Relaxed structures: Ag2Zn8Ga

Films of Ag2Zn8Ga with (001) faces were cut to different thicknesses. Each has the bulk's composition, and bare surfaces. Indices refer to the conventional cell of the ordered crystal (C2/m). The in-plane lattice was held at the bulk's, and all atoms relaxed.

Ag2Zn8Ga (C2/m), relaxed in PBEsol:
{"group": "C2/m", "cell": {"a": 13.659, "b": 3.781, "c": 6.472, "beta": 101.22}, "sites": [["Ag", "4i", 0.2253, 0.5, 0.6508], ["Ga", "2a", 0, 0, 0], ["Zn", "4i", 0.0403, 0.5, 0.7254], ["Zn", "4i", 0.0907, 0, 0.4661], ["Zn", "4i", 0.1379, 0.5, 0.1973], ["Zn", "4i", 0.1806, 0, 0.9209]]}

Ag2Zn8Ga (C2/m), relaxed in r2SCAN+rVV10:
{"group": "C2/m", "cell": {"a": 13.682, "b": 3.778, "c": 6.467, "beta": 101.53}, "sites": [["Ag", "4i", 0.2251, 0.5, 0.65], ["Ga", "2a", 0, 0, 0], ["Zn", "4i", 0.0399, 0.5, 0.7247], ["Zn", "4i", 0.09, 0, 0.4627], ["Zn", "4i", 0.1374, 0.5, 0.193], ["Zn", "4i", 0.1799, 0, 0.9187]]}

The (001) surface of Ag2Zn8Ga (C2/m), 6.3 Å film, relaxed in r2SCAN:
11
Lattice="7.1146 -0.0005 0 -1.0125 3.6586 0 0 0 18.9177" pbc="T T F"
Zn 1.868 0.517 6.802
Ag 4.411 1.221 7.304
Zn -0.158 1.926 7.608
Zn 2.358 2.622 8.245
Zn 4.95 3.339 8.722
Ga 1.22 0.338 9.459
Zn 3.593 0.994 10.196
Zn 6.185 1.711 10.672
Zn 1.586 2.408 11.31
Ag 4.132 3.113 11.614
Zn 0.572 0.158 12.116

The (001) surface of Ag2Zn8Ga (C2/m), 6.3 Å film, relaxed in PBEsol:
11
Lattice="7.0865 -0.0001 0 -1.0082 3.6433 0 0 0 18.9177" pbc="T T F"
Zn 1.855 0.513 6.799
Ag 4.375 1.211 7.35
Zn -0.178 1.912 7.605
Zn 2.331 2.606 8.256
Zn 4.921 3.323 8.751
Ga 1.216 0.336 9.459
Zn 3.588 0.993 10.167
Zn 6.179 1.71 10.661
Zn 1.601 2.404 11.312
Ag 4.134 3.105 11.567
Zn 0.576 0.16 12.118

The (001) surface of Ag2Zn8Ga (C2/m), 6.3 Å film, relaxed in r2SCAN+rVV10:
11
Lattice="7.0975 0.0038 0 -1.0078 3.6418 0 0 0 18.9177" pbc="T T F"
Zn 1.859 0.514 6.811
Ag 4.398 1.217 7.314
Zn -0.163 1.915 7.63
Zn 2.349 2.61 8.255
Zn 4.928 3.324 8.744
Ga 1.218 0.337 9.459
Zn 3.596 0.995 10.173
Zn 6.176 1.709 10.663
Zn 1.59 2.4 11.288
Ag 4.127 3.102 11.604
Zn 0.576 0.159 12.107

The (001) surface of Ag2Zn8Ga (C2/m), 12.7 Å film, relaxed in r2SCAN:
22
Lattice="7.1146 -0.0005 0 -1.0125 3.6586 0 0 0 25.2656" pbc="T T F"
Zn 1.758 0.486 6.744
Ag 4.347 1.203 7.239
Zn -0.24 1.903 7.602
Zn 2.265 2.596 8.153
Zn 4.873 3.318 8.756
Ga 1.187 0.328 9.559
Zn 3.669 1.015 9.988
Zn 6.206 1.717 10.606
Zn 1.552 2.399 11.246
Ag 4.102 3.104 11.677
Zn 0.587 0.162 12.347
Zn 3.074 0.851 12.919
Ag 5.661 1.567 13.589
Zn 1.097 2.273 14.02
Zn 3.557 2.954 14.66
Zn 6.094 3.656 15.278
Ga 2.474 0.685 15.707
Zn 4.891 1.353 16.509
Zn 0.383 2.075 17.113
Zn 2.888 2.769 17.663
Ag 5.416 3.468 18.027
Zn 1.903 0.527 18.522

The (001) surface of Ag2Zn8Ga (C2/m), 12.7 Å film, relaxed in PBEsol:
22
Lattice="7.0865 -0.0001 0 -1.0082 3.6433 0 0 0 25.2656" pbc="T T F"
Zn 1.748 0.484 6.755
Ag 4.305 1.191 7.316
Zn -0.264 1.888 7.594
Zn 2.231 2.579 8.199
Zn 4.848 3.303 8.804
Ga 1.175 0.325 9.561
Zn 3.653 1.011 10.015
Zn 6.18 1.71 10.641
Zn 1.549 2.39 11.245
Ag 4.087 3.092 11.688
Zn 0.583 0.161 12.36
Zn 3.064 0.848 12.906
Ag 5.638 1.56 13.578
Zn 1.089 2.263 14.02
Zn 3.545 2.942 14.625
Zn 6.072 3.641 15.251
Ga 2.471 0.684 15.704
Zn 4.877 1.35 16.462
Zn 0.407 2.074 17.066
Zn 2.902 2.764 17.671
Ag 5.42 3.461 17.949
Zn 1.899 0.526 18.511

The (001) surface of Ag2Zn8Ga (C2/m), 12.7 Å film, relaxed in r2SCAN+rVV10:
22
Lattice="7.0975 0.0038 0 -1.0078 3.6418 0 0 0 25.2656" pbc="T T F"
Zn 1.743 0.482 6.782
Ag 4.327 1.198 7.282
Zn -0.248 1.892 7.658
Zn 2.252 2.583 8.197
Zn 4.849 3.302 8.805
Ga 1.179 0.326 9.579
Zn 3.653 1.011 10.013
Zn 6.19 1.713 10.627
Zn 1.548 2.389 11.255
Ag 4.092 3.093 11.688
Zn 0.586 0.162 12.352
Zn 3.067 0.849 12.914
Ag 5.651 1.564 13.578
Zn 1.097 2.264 14.01
Zn 3.553 2.943 14.639
Zn 0 0 15.253
Ga 2.474 0.685 15.687
Zn 4.894 1.354 16.461
Zn 0.393 2.069 17.069
Zn 2.893 2.761 17.608
Ag 5.415 3.459 17.983
Zn 1.91 0.529 18.484

The (001) surface of Ag2Zn8Ga (C2/m), 19.0 Å film, relaxed in r2SCAN:
33
Lattice="7.1146 -0.0005 0 -1.0125 3.6586 0 0 0 31.6136" pbc="T T F"
Zn 1.788 0.495 6.836
Ag 4.39 1.215 7.25
Zn -0.213 1.911 7.709
Zn 2.316 2.61 8.158
Zn 4.883 3.321 8.786
Ga 1.191 0.33 9.611
Zn 3.672 1.016 10.002
Zn 6.207 1.718 10.626
Zn 1.559 2.401 11.274
Ag 4.11 3.107 11.651
Zn 0.579 0.16 12.387
Zn 3.071 0.85 12.91
Ag 5.646 1.562 13.563
Zn 1.07 2.266 14.071
Zn 3.523 2.944 14.629
Zn 6.053 3.644 15.297
Ga 2.441 0.675 15.807
Zn 4.931 1.365 16.317
Zn 0.346 2.065 16.984
Zn 2.798 2.744 17.543
Ag 5.338 3.446 18.051
Zn 1.811 0.501 18.703
Zn 4.302 1.191 19.226
Ag -0.241 1.903 19.962
Zn 2.31 2.609 20.339
Zn 4.776 3.291 20.987
Zn 1.21 0.335 21.612
Ga 3.69 1.021 22.003
Zn 6.1 1.688 22.828
Zn 1.553 2.399 23.455
Zn 4.082 3.099 23.905
Ag 0.492 0.136 24.364
Zn 3.093 0.856 24.778

The (001) surface of Ag2Zn8Ga (C2/m), 19.0 Å film, relaxed in PBEsol:
33
Lattice="7.0865 -0.0001 0 -1.0082 3.6433 0 0 0 31.6136" pbc="T T F"
Zn 1.786 0.494 6.862
Ag 4.353 1.205 7.341
Zn -0.232 1.897 7.715
Zn 2.285 2.593 8.235
Zn 4.861 3.306 8.849
Ga 1.183 0.327 9.63
Zn 3.662 1.013 10.047
Zn 6.183 1.711 10.683
Zn 1.556 2.392 11.291
Ag 4.097 3.095 11.691
Zn 0.573 0.159 12.419
Zn 3.06 0.847 12.912
Ag 5.622 1.556 13.586
Zn 1.06 2.255 14.084
Zn 3.508 2.932 14.617
Zn 6.027 3.629 15.307
Ga 2.431 0.673 15.807
Zn 4.913 1.36 16.307
Zn 0.346 2.057 16.997
Zn 2.794 2.734 17.53
Ag 5.318 3.433 18.028
Zn 1.802 0.499 18.701
Zn 4.289 1.187 19.195
Ag -0.243 1.894 19.923
Zn 2.297 2.597 20.323
Zn 4.758 3.278 20.931
Zn 1.2 0.332 21.567
Ga 3.679 1.018 21.983
Zn 6.079 1.682 22.764
Zn 1.569 2.395 23.379
Zn 4.086 3.092 23.899
Ag 0.51 0.141 24.273
Zn 3.076 0.851 24.751

The (001) surface of Ag2Zn8Ga (C2/m), 19.0 Å film, relaxed in r2SCAN+rVV10:
33
Lattice="7.0975 0.0038 0 -1.0078 3.6418 0 0 0 31.6136" pbc="T T F"
Zn 1.788 0.495 6.908
Ag 4.38 1.212 7.33
Zn -0.21 1.902 7.789
Zn 2.309 2.599 8.251
Zn 4.872 3.309 8.865
Ga 1.192 0.33 9.666
Zn 3.665 1.014 10.063
Zn 6.194 1.714 10.68
Zn 1.555 2.391 11.322
Ag 4.099 3.095 11.701
Zn 0.576 0.159 12.419
Zn 3.06 0.847 12.944
Ag 5.63 1.558 13.586
Zn 1.064 2.255 14.092
Zn 3.514 2.933 14.651
Zn 6.041 3.632 15.3
Ga 2.435 0.674 15.807
Zn 4.919 1.361 16.314
Zn 0.348 2.057 16.962
Zn 2.799 2.735 17.522
Ag 5.33 3.435 18.028
Zn 1.811 0.501 18.669
Zn 4.294 1.188 19.194
Ag -0.237 1.895 19.912
Zn 2.308 2.599 20.291
Zn 4.767 3.279 20.933
Zn 1.206 0.334 21.551
Ga 3.678 1.018 21.947
Zn 6.088 1.685 22.748
Zn 1.554 2.39 23.362
Zn 4.073 3.087 23.825
Ag 0.49 0.136 24.283
Zn 3.082 0.853 24.705
